Relaxed structures: ScTaPt2Ga2

One point defect at a time was put into ScTaPt2Ga2: Ga-on-Sc antisite; Pt vacancy (4-fold site). The perfect cell has 24 atoms. Its lattice was held, and the atoms relaxed.

ScTaPt2Ga2 (Pmc21), relaxed in PBEsol (GPAW):
{"group": "Pmc2_1", "cell": {"a": 4.06, "b": 7.628, "c": 6.277}, "sites": [["Ga", "2a", 0, 0.1296, 0.7552], ["Ga", "2b", 0.5, 0.3605, 0.2441], ["Pt", "2a", 0, 0.1867, 0.1561], ["Pt", "2b", 0.5, 0.3156, 0.8357], ["Sc", "2a", 0, 0.4413, 0.5335], ["Ta", "2b", 0.5, 0.0462, 0.4753]]}

A neutral Ga-on-Sc antisite in ScTaPt2Ga2 (Pmc21), 24-atom cell, relaxed in r2SCAN (VASP):
24
Lattice="-4.0658 0 -6.3312 4.0658 0 -6.3312 0 -7.646 0" pbc="T T T"
Ga 0 -6.374 -10.886
Pt 0 -1.233 -10.489
Ga 0 -3.938 -9.497
Pt -1.989 -2.436 -8.441
Pt 1.989 -2.436 -8.441
Ga 0 -0.912 -7.952
Ga -2.053 -4.922 -7.927
Ga 2.053 -4.922 -7.927
Pt 0 -6.194 -7.428
Sc 0 -3.363 -6.552
Ta -2.193 -0.385 -6.141
Ta 2.193 -0.385 -6.141
Pt -2.005 -5.258 -5.35
Pt 2.005 -5.258 -5.35
Ga 0 -6.759 -4.941
Ga -2.082 -2.791 -4.674
Ga 2.082 -2.791 -4.674
Pt 0 -1.531 -4.227
Sc 0 -4.384 -3.451
Ta -1.857 -7.313 -3.043
Ta 1.857 -7.313 -3.043
Ga 0 -1.111 -1.647
Pt 0 -6.3 -0.918
Sc 0 -3.445 -0.144

A neutral Ga-on-Sc antisite in ScTaPt2Ga2 (Pmc21), 24-atom cell, relaxed in PBEsol (GPAW):
24
Lattice="-4.06 0 -6.2775 4.06 0 -6.2775 0 -7.6282 0" pbc="T T T"
Ga 0 -6.362 -10.74
Pt 0 -1.248 -10.38
Ga 0 -3.903 -9.456
Pt -1.995 -2.422 -8.384
Pt 1.995 -2.422 -8.384
Ga -2.057 -4.911 -7.895
Ga 2.057 -4.911 -7.895
Ga 0 -0.938 -7.831
Pt 0 -6.181 -7.37
Sc 0 -3.391 -6.519
Ta -2.175 -0.366 -6.079
Ta 2.175 -0.366 -6.079
Pt -2.007 -5.252 -5.311
Pt 2.007 -5.252 -5.311
Ga 0 -6.718 -4.869
Ga -2.068 -2.778 -4.681
Ga 2.068 -2.778 -4.681
Pt 0 -1.514 -4.174
Sc 0 -4.337 -3.427
Ta -1.87 -7.313 -3
Ta 1.87 -7.313 -3
Ga 0 -1.115 -1.6
Pt 0 -6.285 -0.887
Sc 0 -3.464 -0.152

A neutral Pt vacancy (4-fold site) in ScTaPt2Ga2 (Pmc21), 24-atom cell, relaxed in r2SCAN (VASP):
23
Lattice="-4.0658 0 -6.3312 4.0658 0 -6.3312 0 -7.646 0" pbc="T T T"
Ga 0 -0.034 -11.048
Sc 0 -4.519 -9.737
Ga 0 -0.988 -8.513
Pt -2.028 -2.422 -8.275
Pt 2.028 -2.422 -8.275
Ga -2.087 -4.941 -7.826
Ga 2.087 -4.941 -7.826
Pt 0 -6.283 -7.499
Sc 0 -3.283 -6.536
Ta -1.85 -0.198 -6.31
Ta 1.85 -0.198 -6.31
Pt -2.108 -5.129 -5.204
Pt 2.108 -5.129 -5.204
Ga 0 -6.443 -4.865
Ga -2.279 -2.458 -4.525
Ga 2.279 -2.458 -4.525
Pt 0 -1.379 -4.331
Sc 0 -4.134 -3.354
Ta -1.862 -7.26 -3.069
Ta 1.862 -7.26 -3.069
Ga 0 -1.023 -1.658
Pt 0 -6.349 -0.698
Sc 0 -3.428 -0.144

A neutral Pt vacancy (4-fold site) in ScTaPt2Ga2 (Pmc21), 24-atom cell, relaxed in PBEsol (GPAW):
23
Lattice="-4.06 0 -6.2775 4.06 0 -6.2775 0 -7.6282 0" pbc="T T T"
Ga 0 -7.614 -10.956
Sc 0 -4.512 -9.668
Ga 0 -0.997 -8.409
Pt -2.042 -2.412 -8.223
Pt 2.042 -2.412 -8.223
Ga -2.086 -4.917 -7.783
Ga 2.086 -4.917 -7.783
Pt 0 -6.245 -7.454
Sc 0 -3.273 -6.495
Ta -1.82 -0.222 -6.25
Ta 1.82 -0.222 -6.25
Pt -2.115 -5.139 -5.162
Pt 2.115 -5.139 -5.162
Ga 0 -6.428 -4.813
Ga -2.294 -2.455 -4.515
Ga 2.294 -2.455 -4.515
Pt 0 -1.382 -4.239
Sc 0 -4.108 -3.344
Ta -1.86 -7.251 -3.023
Ta 1.86 -7.251 -3.023
Ga 0 -1.013 -1.565
Pt 0 -6.305 -0.697
Sc 0 -3.444 -0.156
